Relaxed structures: Li2CaMgBr4Cl2

A uniaxial stress strained Li2CaMgBr4Cl2 along [010]. Positive strain is tensile. Indices refer to the conventional cell of the ordered crystal (P1). The atoms and the rest of the lattice relaxed, so that the only stress is the imposed one.

Li2CaMgBr4Cl2 (P1), -2% uniaxial strain along [010], relaxed in r2SCAN:
10
Lattice="3.3126 6.2324 1.9061 -0.1318 6.3037 -3.9806 -3.3537 6.2623 1.8966" pbc="T T T"
Br 1.02 10.753 -2.046
Br -0.983 7.501 -1.928
Mg 0.054 5.791 -0.12
Cl -2.386 10.669 -0.085
Cl 2.011 7.353 -0.029
Li -0.261 9.485 -0.013
Ca -0.147 15.137 -0.02
Br -1.109 7.482 1.681
Br 1.09 10.635 1.933
Li -0.111 12.506 3.627

Li2CaMgBr4Cl2 (P1), -2% uniaxial strain along [010], relaxed in PBEsol:
10
Lattice="3.2967 6.1728 1.8896 -0.105 6.224 -3.9283 -3.3123 6.1844 1.895" pbc="T T T"
Br 1.045 10.64 -1.992
Br -0.935 7.431 -1.908
Mg 0.066 5.723 -0.112
Cl -2.329 10.564 -0.098
Cl 2.001 7.301 0.009
Li -0.216 9.33 -0.006
Ca -0.111 14.952 0.012
Br -1.101 7.412 1.671
Br 1.088 10.525 1.928
Li -0.066 12.316 3.632

Li2CaMgBr4Cl2 (P1), -1% uniaxial strain along [010], relaxed in r2SCAN:
10
Lattice="3.3548 6.2204 1.9037 -0.1272 6.2852 -3.9642 -3.3795 6.2427 1.8911" pbc="T T T"
Br 1.051 10.718 -2.035
Br -0.986 7.481 -1.921
Mg 0.059 5.774 -0.111
Cl -2.4 10.635 -0.078
Cl 2.028 7.333 -0.028
Li -0.255 9.47 -0.015
Ca -0.124 15.091 -0.009
Br -1.11 7.459 1.683
Br 1.119 10.611 1.934
Li -0.091 12.48 3.611

Li2CaMgBr4Cl2 (P1), -1% uniaxial strain along [010], relaxed in PBEsol:
10
Lattice="3.3364 6.1593 1.8877 -0.1017 6.204 -3.9109 -3.34 6.1652 1.8911" pbc="T T T"
Br 1.075 10.602 -1.98
Br -0.94 7.411 -1.899
Mg 0.068 5.706 -0.103
Cl -2.346 10.53 -0.088
Cl 2.015 7.281 0.012
Li -0.213 9.313 -0.006
Ca -0.092 14.905 0.026
Br -1.105 7.388 1.674
Br 1.113 10.499 1.929
Li -0.053 12.29 3.617

Li2CaMgBr4Cl2 (P1), +1% uniaxial strain along [010], relaxed in r2SCAN:
10
Lattice="3.4389 6.1972 1.9015 -0.1179 6.2473 -3.9322 -3.4314 6.2041 1.8829" pbc="T T T"
Br 1.11 10.645 -2.011
Br -0.993 7.441 -1.906
Mg 0.07 5.742 -0.093
Cl -2.431 10.567 -0.06
Cl 2.064 7.295 -0.023
Li -0.244 9.443 -0.017
Ca -0.079 15.001 0.016
Br -1.108 7.413 1.688
Br 1.173 10.564 1.939
Li -0.052 12.431 3.584

Li2CaMgBr4Cl2 (P1), +1% uniaxial strain along [010], relaxed in PBEsol:
10
Lattice="3.4165 6.1323 1.8861 -0.0956 6.1631 -3.8783 -3.3948 6.1261 1.8843" pbc="T T T"
Br 1.134 10.525 -1.956
Br -0.951 7.37 -1.882
Mg 0.075 5.67 -0.085
Cl -2.382 10.459 -0.069
Cl 2.044 7.238 0.016
Li -0.207 9.28 -0.004
Ca -0.054 14.808 0.054
Br -1.108 7.34 1.681
Br 1.163 10.448 1.935
Li -0.026 12.237 3.594

Li2CaMgBr4Cl2 (P1), +2% uniaxial strain along [010], relaxed in r2SCAN:
10
Lattice="3.4814 6.1855 1.9013 -0.1126 6.2273 -3.9167 -3.4569 6.1838 1.8799" pbc="T T T"
Br 1.14 10.608 -1.999
Br -0.994 7.421 -1.898
Mg 0.077 5.725 -0.084
Cl -2.447 10.53 -0.05
Cl 2.083 7.276 -0.021
Li -0.237 9.426 -0.016
Ca -0.056 14.954 0.029
Br -1.105 7.389 1.692
Br 1.199 10.54 1.944
Li -0.031 12.406 3.574

Li2CaMgBr4Cl2 (P1), +2% uniaxial strain along [010], relaxed in PBEsol:
10
Lattice="3.4568 6.1188 1.8864 -0.0933 6.143 -3.8638 -3.4219 6.1064 1.8806" pbc="T T T"
Br -0.956 7.35 -1.873
Br 1.162 10.487 -1.945
Mg 0.079 5.652 -0.076
Cl -2.401 10.423 -0.061
Cl 2.061 7.216 0.017
Li -0.205 9.263 -0.003
Ca -0.035 14.76 0.066
Br -1.108 7.315 1.684
Br 1.187 10.422 1.938
Li -0.012 12.211 3.583

Li2CaMgBr4Cl2 (P1), +2% uniaxial strain along [010], other dimensions held, relaxed in r2SCAN:
10
Lattice="3.4648 6.209 1.9028 -0.1245 6.2663 -3.9471 -3.4735 6.2241 1.8871" pbc="T T T"
Br 1.118 10.665 -2.031
Br -1.016 7.461 -1.908
Mg 0.065 5.757 -0.093
Cl -2.479 10.589 -0.055
Cl 2.074 7.302 -0.04
Li -0.267 9.493 -0.023
Ca -0.095 15.039 0.01
Br -1.114 7.427 1.691
Br 1.174 10.589 1.949
Li -0.07 12.481 3.581

Li2CaMgBr4Cl2 (P1), +2% uniaxial strain along [010], other dimensions held, relaxed in PBEsol:
10
Lattice="3.4441 6.1457 1.8865 -0.1007 6.1838 -3.8946 -3.4347 6.1456 1.8871" pbc="T T T"
Br 1.146 10.548 -1.979
Br -0.973 7.39 -1.884
Mg 0.072 5.686 -0.086
Cl -2.426 10.482 -0.065
Cl 2.056 7.249 -0.004
Li -0.227 9.327 -0.011
Ca -0.064 14.849 0.045
Br -1.112 7.355 1.683
Br 1.169 10.475 1.943
Li -0.042 12.288 3.585
